Computed properties of Ba2IrPtO6 (Fm-3m)

Ba2IrPtO6 was modelled from Ba2IrNiO6 (Fm-3m) by replacing Ni by Pt.

VASP relaxed the cell in PBEsol, with PBE PAW potentials (O, Ba_sv_GW, Ir, Pt), a 520 eV cutoff, Gaussian smearing of 0.1 eV. That geometry also served for PBEsol+SOC (VASP). A copy was also relaxed with the machine-learned potential CHGNet 0.3.0.

Computing times, on virtual CPUs of a shared Intel Xeon server
Method | k-points | One run
PBEsol (VASP) | 7×7×7 | 1.7 min on 1 CPU
PBEsol+SOC (VASP) | 7×7×7 | 4.3 min on 2 CPUs
mBEEF (VASP) | 7×7×7 | 3.3 min on 12 CPUs
CHGNet 0.3.0 | n/a | under 1 s on 1 CPU
One run is the wall time to compute the 10-atom cell from scratch, at fixed geometry with those k-points, plus any analysis of its bands, orbitals and charges, which differs between methods.

A machine-learned potential finds that this structure, once disturbed, distorts and gains at least 83 meV per atom. PBEsol: This metal's phonons change too much with the k-mesh or smearing to give. The density of states is a broadened average over interpolated bands, and can be 20% or more from the value at the Fermi level itself.

The crystal is cubic (Fm-3m). Its primitive cell in JSON:
{"lattice_angstrom": [[0.0, 4.0445, 4.0445], [4.0445, 0.0, 4.0445], [4.0445, 4.0445, 0.0]], "species": ["O", "O", "O", "O", "O", "O", "Pt", "Ba", "Ba", "Ir"], "fractional": [[0.7471, 0.2529, 0.2529], [0.2529, 0.7471, 0.7471], [0.2529, 0.7471, 0.2529], [0.7471, 0.2529, 0.7471], [0.2529, 0.2529, 0.7471], [0.7471, 0.7471, 0.2529], [0.0, 0.0, 0.0], [0.25, 0.25, 0.25], [0.75, 0.75, 0.75], [0.5, 0.5, 0.5]]}

Property | Method and value
Formation energy (eV/atom) | PBEsol gives −1.522
Volume per atom (Å³) | PBEsol gives 13.23, CHGNet 0.3.0 gives 14.65
Density of states at E_F (states/eV per atom) | PBEsol gives 1.11, PBEsol+SOC gives 0.66

It has no band gap in PBEsol, and the states at the Fermi level are mainly Ir d and O p. The hybrid HSE06 in the program VASP has no result, as it failed a test of convergence.

At 0 K, PBEsol finds it unstable, with imaginary vibration at the zone centre (down to 248i cm⁻¹).